Relaxed structures: CeSiO4

Films of CeSiO4 were cut with (100) or (110) faces. Each has the bulk's composition, and bare surfaces. The in-plane lattice was held at the bulk's, and all atoms relaxed.

CeSiO4 (I41/amd), relaxed in r2SCAN (VASP):
{"group": "I4_1/amd", "origin": 2, "cell": {"a": 6.989, "c": 6.242}, "sites": [["Ce", "4b", 0, 0.25, 0.375], ["O", "16h", 0, 0.0709, 0.7067], ["Si", "4a", 0, 0.25, 0.875]]}

The (100) surface of CeSiO4 (I41/amd), 10.5 Å film, relaxed in r2SCAN (VASP):
36
Lattice="6.989 0 0 0 6.242 0 0 0 22.4896" pbc="T T F"
O 3.495 5.073 6.587
O 0 5.851 6.587
O 2.261 1.098 7.638
O 4.728 1.098 7.638
O 1.234 3.584 7.638
O 5.755 3.584 7.638
Si 3.495 0.018 7.691
Si 0 4.663 7.691
Ce 0 1.44 7.777
Ce 3.495 3.242 7.777
O 3.495 5.292 9.036
O 0 5.632 9.036
O 0 2.037 9.984
O 3.495 2.645 9.984
O 2.239 0.546 11.245
O 4.751 0.546 11.245
Si 3.495 1.595 11.245
Si 0 3.086 11.245
O 1.256 4.136 11.245
O 5.733 4.136 11.245
Ce 3.495 4.73 11.245
Ce 0 6.194 11.245
O 0 2.037 12.506
O 3.495 2.645 12.506
O 3.495 5.292 13.454
O 0 5.632 13.454
Ce 0 1.44 14.712
Ce 3.495 3.242 14.712
Si 3.495 0.018 14.798
Si 0 4.663 14.798
O 2.261 1.098 14.851
O 4.728 1.098 14.851
O 1.234 3.584 14.851
O 5.755 3.584 14.851
O 3.495 5.073 15.902
O 0 5.851 15.902

The (100) surface of CeSiO4 (I41/amd), 10.5 Å film, relaxed in PBEsol (VASP):
36
Lattice="6.978 0 0 0 6.2233 0 0 0 22.4896" pbc="T T F"
O 3.489 5.042 6.585
O 0 5.849 6.585
O 2.253 1.104 7.643
O 4.725 1.104 7.643
O 1.236 3.563 7.643
O 5.742 3.563 7.643
Si 3.489 0.014 7.693
Si 0 4.653 7.693
Ce 0 1.442 7.788
Ce 3.489 3.225 7.788
O 3.489 5.263 9.044
O 0 5.628 9.044
O 0 2.021 9.981
O 3.489 2.646 9.981
O 2.228 0.533 11.245
O 4.75 0.533 11.245
Si 3.489 1.589 11.245
Si 0 3.079 11.245
O 1.261 4.134 11.245
O 5.717 4.134 11.245
Ce 3.489 4.716 11.245
Ce 0 6.175 11.245
O 0 2.021 12.509
O 3.489 2.646 12.509
O 3.489 5.263 13.445
O 0 5.628 13.445
Ce 0 1.442 14.702
Ce 3.489 3.225 14.702
Si 3.489 0.014 14.797
O 2.253 1.104 14.846
O 4.725 1.104 14.846
O 1.236 3.563 14.846
O 5.742 3.563 14.846
Si 0 4.653 14.797
O 3.489 5.042 15.904
O 0 5.849 15.904

The (100) surface of CeSiO4 (I41/amd), 10.5 Å film, relaxed in HSE06 (VASP):
36
Lattice="6.9586 0 0 0 6.1938 0 0 0 22.4896" pbc="T T F"
O 3.479 5.011 6.613
O 0 5.828 6.613
O 2.251 1.097 7.646
O 4.708 1.097 7.646
O 1.229 3.548 7.646
O 5.73 3.548 7.646
Si 3.479 0.018 7.703
Si 0 4.628 7.703
Ce 0 1.426 7.796
Ce 3.479 3.219 7.796
O 3.479 5.244 9.048
O 0 5.595 9.048
O 0 2.008 9.991
O 3.479 2.637 9.991
O 2.229 0.532 11.245
O 4.729 0.532 11.245
Si 3.479 1.584 11.245
Si 0 3.061 11.245
O 1.25 4.114 11.245
O 5.708 4.114 11.245
Ce 3.479 4.697 11.245
Ce 0 6.142 11.245
O 0 2.008 12.499
O 3.479 2.637 12.499
O 3.479 5.244 13.442
O 0 5.595 13.442
Ce 0 1.426 14.694
Ce 3.479 3.219 14.694
Si 3.479 0.018 14.787
O 2.251 1.097 14.844
O 4.708 1.097 14.844
O 1.229 3.548 14.844
O 5.73 3.548 14.844
Si 0 4.628 14.787
O 3.479 5.011 15.877
O 0 5.828 15.877

The (110) surface of CeSiO4 (I41/amd), 9.9 Å film, relaxed in r2SCAN (VASP):
24
Lattice="5.845 0.0038 0 -2.5154 5.276 0 0 0 22.1773" pbc="T T F"
O 1.218 0.707 6.468
O 2.111 4.573 6.468
Si 0 0 7.304
Ce 1.665 2.64 7.43
O -0.347 1.345 8.217
O 3.677 3.935 8.217
O 2.682 1.366 8.981
O 0.648 3.914 8.981
Ce -1.258 2.638 9.849
Si 2.922 0.002 9.858
O 4.219 0.439 10.746
O -0.889 4.841 10.746
O 0.369 2.203 11.432
O 2.961 3.077 11.432
Ce 0 0 12.328
Si 1.665 2.64 12.32
O 1.905 1.276 13.196
O 1.424 4.004 13.196
O 4.934 1.296 13.96
O -1.605 3.983 13.96
Ce 2.922 0.002 14.747
Si -1.258 2.638 14.873
O 3.369 1.935 15.709
O -0.04 3.345 15.709
